Relaxed structures: AgCuCdSiTe4

In AgCuCdSiTe4, one Cd atom in 5 was replaced by Ga or Au. All runs used one cell of 40 atoms, in which the atoms and the lattice relaxed.

AgCuCdSiTe4 (I-4), relaxed in r2SCAN+D4 (our DFT code):
{"group": "I-4", "cell": {"a": 6.235, "c": 12.05}, "sites": [["Ag", "2a", 0, 0, 0], ["Cd", "2d", 0, 0.5, 0.75], ["Cu", "2b", 0, 0, 0.5], ["Si", "2c", 0, 0.5, 0.25], ["Te", "8g", 0.2148, 0.7417, 0.3784]]}

Ga substituting for Cd in AgCuCdSiTe4 (I-4), 1 in 5, spin-polarized, relaxed in r2SCAN (our DFT code):
{"group": "I-4", "cell": {"a": 14.021, "c": 12.062}, "sites": [["Ag", "2a", 0, 0, 0], ["Ag", "8g", 0.0986, 0.6982, 0.5023], ["Cd", "8g", 0.099, 0.1998, 0.2521], ["Cu", "2b", 0, 0, 0.5], ["Cu", "8g", 0.0985, 0.6986, 0.9978], ["Ga", "2d", 0, 0.5, 0.75], ["Si", "2c", 0, 0.5, 0.25], ["Si", "8g", 0.101, 0.1999, 0.7518], ["Te", "8g", 0.0378, 0.36, 0.1222], ["Te", "8g", 0.0401, 0.8382, 0.8777], ["Te", "8g", 0.0616, 0.3443, 0.6264], ["Te", "8g", 0.0621, 0.8619, 0.3803], ["Te", "8g", 0.2369, 0.7591, 0.1194]]}

Ga substituting for Cd in AgCuCdSiTe4 (I-4), 1 in 5, spin-polarized, relaxed in PBEsol (our DFT code):
{"group": "I-4", "cell": {"a": 13.892, "c": 11.933}, "sites": [["Ag", "2a", 0, 0, 0], ["Ag", "8g", 0.0988, 0.698, 0.5024], ["Cd", "8g", 0.0988, 0.1999, 0.2521], ["Cu", "2b", 0, 0, 0.5], ["Cu", "8g", 0.0985, 0.6987, 0.9974], ["Ga", "2d", 0, 0.5, 0.75], ["Si", "2c", 0, 0.5, 0.25], ["Si", "8g", 0.1012, 0.1997, 0.7521], ["Te", "8g", 0.0385, 0.359, 0.1206], ["Te", "8g", 0.0411, 0.8391, 0.8791], ["Te", "8g", 0.0607, 0.3452, 0.625], ["Te", "8g", 0.0612, 0.8611, 0.3822], ["Te", "8g", 0.2377, 0.7579, 0.1176]]}

Ga substituting for Cd in AgCuCdSiTe4 (I-4), 1 in 5, spin-polarized, relaxed in r2SCAN+D4 (our DFT code):
{"group": "I-4", "cell": {"a": 13.962, "c": 11.996}, "sites": [["Ag", "2a", 0, 0, 0], ["Ag", "8g", 0.0985, 0.6981, 0.5025], ["Cd", "8g", 0.099, 0.1998, 0.2523], ["Cu", "2b", 0, 0, 0.5], ["Cu", "8g", 0.0984, 0.6986, 0.9977], ["Ga", "2d", 0, 0.5, 0.75], ["Si", "2c", 0, 0.5, 0.25], ["Si", "8g", 0.1011, 0.1999, 0.7519], ["Te", "8g", 0.038, 0.3598, 0.1221], ["Te", "8g", 0.0403, 0.8383, 0.8778], ["Te", "8g", 0.0614, 0.3447, 0.6265], ["Te", "8g", 0.062, 0.8618, 0.3805], ["Te", "8g", 0.2369, 0.7589, 0.1191]]}

Au substituting for Cd in AgCuCdSiTe4 (I-4), 1 in 5, relaxed in r2SCAN (our DFT code):
{"group": "I-4", "cell": {"a": 13.959, "c": 12.07}, "sites": [["Ag", "2a", 0, 0, 0], ["Ag", "8g", 0.0971, 0.6995, 0.5027], ["Au", "2d", 0, 0.5, 0.75], ["Cd", "8g", 0.0997, 0.2, 0.2501], ["Cu", "2b", 0, 0, 0.5], ["Cu", "8g", 0.1012, 0.698, 0.9979], ["Si", "2c", 0, 0.5, 0.25], ["Si", "8g", 0.1002, 0.202, 0.7489], ["Te", "8g", 0.0376, 0.3605, 0.1208], ["Te", "8g", 0.0394, 0.8372, 0.8782], ["Te", "8g", 0.0608, 0.8619, 0.3789], ["Te", "8g", 0.0611, 0.3452, 0.6274], ["Te", "8g", 0.2379, 0.7599, 0.1207]]}

Au substituting for Cd in AgCuCdSiTe4 (I-4), 1 in 5, relaxed in PBEsol (our DFT code):
{"group": "I-4", "cell": {"a": 13.819, "c": 11.953}, "sites": [["Ag", "2a", 0, 0, 0], ["Ag", "8g", 0.0975, 0.6997, 0.5021], ["Au", "2d", 0, 0.5, 0.75], ["Cd", "8g", 0.0997, 0.1999, 0.2499], ["Cu", "2b", 0, 0, 0.5], ["Cu", "8g", 0.1012, 0.6982, 0.9984], ["Si", "2c", 0, 0.5, 0.25], ["Si", "8g", 0.0999, 0.2023, 0.7486], ["Te", "8g", 0.0383, 0.3596, 0.1193], ["Te", "8g", 0.0404, 0.8379, 0.8799], ["Te", "8g", 0.0598, 0.8613, 0.3803], ["Te", "8g", 0.06, 0.3466, 0.6256], ["Te", "8g", 0.2388, 0.759, 0.1194]]}

Au substituting for Cd in AgCuCdSiTe4 (I-4), 1 in 5, relaxed in r2SCAN+D4 (our DFT code):
{"group": "I-4", "cell": {"a": 13.899, "c": 12.008}, "sites": [["Ag", "2a", 0, 0, 0], ["Ag", "8g", 0.0971, 0.6996, 0.5025], ["Au", "2d", 0, 0.5, 0.75], ["Cd", "8g", 0.0997, 0.2, 0.25], ["Cu", "2b", 0, 0, 0.5], ["Cu", "8g", 0.1012, 0.6981, 0.998], ["Si", "2c", 0, 0.5, 0.25], ["Si", "8g", 0.1001, 0.202, 0.7489], ["Te", "8g", 0.0377, 0.3604, 0.1206], ["Te", "8g", 0.0396, 0.8373, 0.8784], ["Te", "8g", 0.0606, 0.8619, 0.379], ["Te", "8g", 0.0611, 0.3453, 0.6271], ["Te", "8g", 0.238, 0.7597, 0.1206]]}

Au substituting for Cd in AgCuCdSiTe4 (I-4), 1 in 5, relaxed in HSE06 (VASP):
{"group": "I-4", "cell": {"a": 13.952, "c": 12.12}, "sites": [["Ag", "2a", 0, 0, 0], ["Ag", "8g", 0.0971, 0.6993, 0.5035], ["Au", "2d", 0, 0.5, 0.75], ["Cd", "8g", 0.0995, 0.2002, 0.2499], ["Cu", "2b", 0, 0, 0.5], ["Cu", "8g", 0.101, 0.6979, 0.9973], ["Si", "2c", 0, 0.5, 0.25], ["Si", "8g", 0.1004, 0.2013, 0.7492], ["Te", "8g", 0.0381, 0.3617, 0.1219], ["Te", "8g", 0.0385, 0.838, 0.8768], ["Te", "8g", 0.0609, 0.3441, 0.6298], ["Te", "8g", 0.0616, 0.8611, 0.378], ["Te", "8g", 0.2382, 0.7606, 0.1219]]}
